Relaxed structures: TiNiSn

One point defect at a time was put into TiNiSn: Ti vacancy; Sn vacancy; Ni interstitial. The perfect cell has 24 atoms. Its lattice was held, and the atoms relaxed.

A neutral Ti vacancy in TiNiSn (F-43m), 24-atom cell, spin-polarized, relaxed in PBEsol (VASP):
{"group": "F-43m", "cell": {"a": 11.737}, "sites": [["Ni", "16e", 0.1245, 0.1245, 0.6245], ["Ni", "16e", 0.1276, 0.1276, 0.1276], ["Sn", "4c", 0.25, 0.25, 0.25], ["Sn", "4d", 0.25, 0.25, 0.75], ["Sn", "24f", 0, 0, 0.2466], ["Ti", "4b", 0, 0, 0.5], ["Ti", "24g", 0.0031, 0.25, 0.75]]}

A neutral Sn vacancy in TiNiSn (F-43m), 24-atom cell, relaxed in PBEsol (VASP):
{"group": "F-43m", "cell": {"a": 11.737}, "sites": [["Ni", "16e", 0.1254, 0.1254, 0.1254], ["Ni", "16e", 0.1254, 0.1254, 0.6254], ["Sn", "4c", 0.25, 0.25, 0.25], ["Sn", "24f", 0, 0, 0.2484], ["Ti", "4a", 0, 0, 0], ["Ti", "4b", 0, 0, 0.5], ["Ti", "24g", 0.001, 0.25, 0.75]]}

A neutral Ni interstitial in TiNiSn (F-43m), 24-atom cell, relaxed in PBEsol (VASP):
{"group": "F-43m", "cell": {"a": 11.737}, "sites": [["Ni", "4a", 0, 0, 0], ["Ni", "4c", 0.25, 0.25, 0.25], ["Ni", "4d", 0.25, 0.25, 0.75], ["Ni", "24f", 0, 0, 0.2491], ["Sn", "16e", 0.1243, 0.1243, 0.3757], ["Sn", "16e", 0.1275, 0.1275, 0.8725], ["Ti", "16e", 0.1245, 0.1245, 0.6245], ["Ti", "16e", 0.1274, 0.1274, 0.1274]]}
